Relaxed structures: HfSSe

Biaxial strain was applied to HfSSe in the (0001) plane. Positive strain is tensile. The atoms and the rest of the lattice relaxed, so that the only stress is the imposed one.

HfSSe (P3m1), -1% biaxial strain in the (0001) plane, relaxed in PBE+D3(BJ) (VASP):
{"group": "P3m1", "cell": {"a": 3.619, "c": 5.947}, "sites": [["Hf", "1a", 0, 0, 0.9873], ["S", "1b", "1/3", "2/3", 0.7485], ["Se", "1c", "2/3", "1/3", 0.2642]]}
